Crystal record: InAl2BSb4 (R3m)

InAl2BSb4 was modelled from InAl2BAs4 (R3m; itself made from AlAs by substitution) by replacing As by Sb.

Method
Structure relaxed by LDA in a DFT program. Relaxed separately: the machine-learned potential PET-MAD-S 1.6 and r2SCAN+D3(BJ)-ATM.

Computing times, on virtual CPUs of a shared Intel Xeon (Granite Rapids) server
Method | k-points | One run
LDA | 10×10×10 | 2.8 min on 2 CPUs
r2SCAN+D3(BJ)-ATM | 10×10×10 | 2.7 min on 2 CPUs
HSE06 | 6×6×6 | 3.7 min on 8 CPUs
PET-MAD-S 1.6 | n/a | under 1 s on 1 CPU
One run is the wall time to compute the 8-atom cell from scratch, at fixed geometry with those k-points, plus any analysis of its bands, orbitals and charges, which differs between methods.

The density of states is a broadened average over interpolated bands, and can be 20% or more from the value at the Fermi level itself. The orbitals' densities at the program's own Fermi level add up to more than the LDA density of states. Two such values in three are over 10% too low, and some by half.

Structure
The crystal is trigonal (R3m). Its primitive cell in POSCAR format:
InAl2BSb4
1.0
4.2171 0 0
-2.1086 -3.6521 0
0 2.4348 -13.9768
B Al Sb In
1 2 4 1
Direct
0.7508 0.5015 0.2523
0.4961 0.9922 0.4883
0.2481 0.4962 0.7443
0.6972 0.3945 0.0917
0.4329 0.8657 0.2986
0.1852 0.3705 0.5557
0.937 0.874 0.8109
0.0027 0.0055 0.0082

Stability
At 0 K, LDA finds no imaginary vibration at the zone centre. In LDA it is unstable against its elements.

Properties
Formation energy (eV/atom): LDA gives 0.171, PET-MAD-S 1.6 gives 0.055, r2SCAN+D3(BJ)-ATM gives 0.084
Volume per atom (Å³): LDA gives 26.91, PET-MAD-S 1.6 gives 27.87, r2SCAN+D3(BJ)-ATM gives 27.72
Bulk modulus (GPa): PET-MAD-S 1.6 gives 53
Density of states at E_F (states/eV per atom): LDA gives 0.07, r2SCAN+D3(BJ)-ATM gives 0.05
Highest phonon at Γ (cm⁻¹): LDA gives 539, PET-MAD-S 1.6 gives 534

It has no band gap in LDA.